Ba2Au5BiSb2 (P-4m2)

Ba2Au5BiSb2 was derived from Ba2Au5As3 (P-4m2) by replacing 66.7% of the As by Sb in an ordered pattern, then replacing As by Bi.

Method
r2SCAN: meta-GGA DFT (VASP), gave the structure
HSE06: hybrid DFT (VASP), at the r2SCAN geometry
PBEsol: plane-wave DFT (VASP), relaxed for itself

Computing times, on virtual CPUs of a shared Intel Xeon server
Method | k-points | One run
r2SCAN (VASP) | 7×7×4 | not given
r2SCAN (GPAW) | 7×7×4 | 4.1 min on 8 CPUs
PBEsol (VASP) | 7×7×4 | not given
rSCAN (VASP) | 7×7×4 | not given
HSE06 (VASP) | 6×6×4 | not given
One run is the wall time to compute the 10-atom cell from scratch, at fixed geometry with those k-points, plus any analysis of its bands, orbitals and charges, which differs between methods. HSE06 (VASP) takes its exact exchange from every second k-point along each axis.

The cell's proportions changed by 27% as it relaxed. A machine-learned potential finds that this structure, once disturbed, distorts and gains at least 35 meV per atom. HSE06 tends to make a metal's bands too wide and its moments too large, so a GGA is often nearer to measurement. The density of states is a broadened average over interpolated bands, and can be 20% or more from the value at the Fermi level itself.

Structure
The crystal is tetragonal (P-4m2). Its primitive cell in extended XYZ format, in Å:
10
Lattice="4.9038 0 0 0 4.9038 0 0 0 11.6447" pbc="T T T"
Bi 0 0 5.822
Sb 0 2.452 7.643
Sb 2.452 0 4.002
Ba 0 2.452 2.444
Ba 2.452 0 9.2
Au 0 0 0
Au 2.452 2.452 0
Au 2.452 2.452 5.822
Au 0 2.452 10.332
Au 2.452 0 1.313

Properties
Formation energy (eV/atom): r2SCAN gives −0.485, PBEsol gives −0.417
Volume per atom (Å³): r2SCAN gives 28.00, PBEsol gives 26.85
Density of states at E_F (states/eV per atom): r2SCAN gives 0.38, HSE06 gives 0.26, PBEsol gives 0.41

It has no band gap in r2SCAN. It has none in HSE06 either. The machine-learned potential MACE-MPA-0 has no result, as it relaxes the crystal to another structure.